In4P (P-3m1)

This crystal was built from In4Bi (P-3m1) by replacing Bi by P.

The geometry is from PBEsol (GPAW, 550 eV cutoff) under symmetry constraints. Values from the machine-learned potential PET-MAD-S 1.6 and r2SCAN (VASP) follow a separate relaxation.

Computing times, on virtual CPUs of a shared Intel Xeon server
Method | k-points | One run
PBEsol (GPAW) | 12×12×3 | 2.2 min on 2 CPUs
r2SCAN (VASP) | 12×12×3 | not given
TM (VASP) | 12×12×3 | not given
RPA@r2SCAN (VASP) | n/a | not given
PET-MAD-S 1.6 | n/a | under 1 s on 1 CPU
One run is the wall time to compute the 5-atom cell from scratch, at fixed geometry with those k-points, plus any analysis of its bands, orbitals and charges, which differs between methods. The RPA's time for a cell covers about twenty starts of its program, on the primitive cell and several k-meshes, which count as one run.

The cell's proportions changed by 51% as it relaxed. The formation energy's elemental references include orthorhombic P. The density of states is a broadened average over interpolated bands, and can be 20% or more from the value at the Fermi level itself.

The crystal is trigonal (P-3m1). Its primitive cell in extended XYZ format, in Å:
5
Lattice="0 1.8989 -3.2889 0 1.8989 3.2889 9.7133 0 0" pbc="T T T"
In 1.552 1.899 1.096
In 8.161 1.899 -1.096
In 5.951 1.899 1.096
In 3.762 1.899 -1.096
P 0 0 0

Property | Method and value
Formation energy (eV/atom) | PBEsol gives −0.012, PET-MAD-S 1.6 gives −0.041, r2SCAN gives −0.057
Volume per atom (Å³) | PBEsol gives 24.26, PET-MAD-S 1.6 gives 25.49, r2SCAN gives 25.26
Bulk modulus (GPa) | PET-MAD-S 1.6 gives 43
Density of states at E_F (states/eV per atom) | PBEsol gives 0.28, r2SCAN gives 0.28

It has no band gap in PBEsol, and the states at the Fermi level are mainly In p and In s. r2SCAN-L in the program VASP has no result, as it failed a test of convergence.

At 0 K, PET-MAD-S 1.6 finds no imaginary vibration in a supercell of 80 atoms. The RPA's numerical error is about 5 meV per atom in a crystal with a clear gap and 15 in one without, or at times three times that, so it doesn't resolve smaller differences. In RPA@r2SCAN (VASP), at the PBEsol geometry and so with some strain energy, this crystal's formation energy from the elements is −0.008 eV/atom.